Relaxed structures: In2PAs

Superlattices of In2PAs and In2PSb were built with (001) interfaces. Each has n planes of As and then n of Sb, and n was varied. Each stands free: its atoms and lattice relaxed, so the two kinds of layer share one in-plane lattice. The two pure crystals are given unstrained, in the same structure.

In4P2SbAs (P-4m2), 1 + 1 superlattice, relaxed in r2SCAN (VASP):
{"group": "P-4m2", "cell": {"a": 4.327, "c": 12.227}, "sites": [["As", "1d", 0, 0, 0.5], ["In", "2g", 0, 0.5, 0.1425], ["In", "2g", 0, 0.5, 0.624], ["P", "2f", 0.5, 0.5, 0.2594], ["Sb", "1a", 0, 0, 0]]}

In4P2SbAs (P-4m2), 1 + 1 superlattice, relaxed in PBEsol (VASP):
{"group": "P-4m2", "cell": {"a": 4.309, "c": 12.184}, "sites": [["As", "1d", 0, 0, 0.5], ["In", "2g", 0, 0.5, 0.1427], ["In", "2g", 0, 0.5, 0.6244], ["P", "2f", 0.5, 0.5, 0.2591], ["Sb", "1a", 0, 0, 0]]}

In4P2SbAs (P-4m2), 2 + 2 superlattice, relaxed in r2SCAN (VASP):
{"group": "P-4m2", "cell": {"a": 4.327, "c": 24.455}, "sites": [["As", "2e", 0, 0, 0.3798], ["In", "2g", 0, 0.5, 0.2011], ["In", "2g", 0, 0.5, 0.4418], ["In", "2g", 0, 0.5, 0.6822], ["In", "2g", 0, 0.5, 0.9414], ["P", "1b", 0.5, 0.5, 0], ["P", "1c", 0.5, 0.5, 0.5], ["P", "2f", 0.5, 0.5, 0.2595], ["Sb", "2e", 0, 0, 0.1298]]}

In4P2SbAs (P-4m2), 2 + 2 superlattice, relaxed in PBEsol (VASP):
{"group": "P-4m2", "cell": {"a": 4.308, "c": 24.37}, "sites": [["As", "2e", 0, 0, 0.3797], ["In", "2g", 0, 0.5, 0.2011], ["In", "2g", 0, 0.5, 0.4419], ["In", "2g", 0, 0.5, 0.6824], ["In", "2g", 0, 0.5, 0.9417], ["P", "1b", 0.5, 0.5, 0], ["P", "1c", 0.5, 0.5, 0.5], ["P", "2f", 0.5, 0.5, 0.2593], ["Sb", "2e", 0, 0, 0.1296]]}
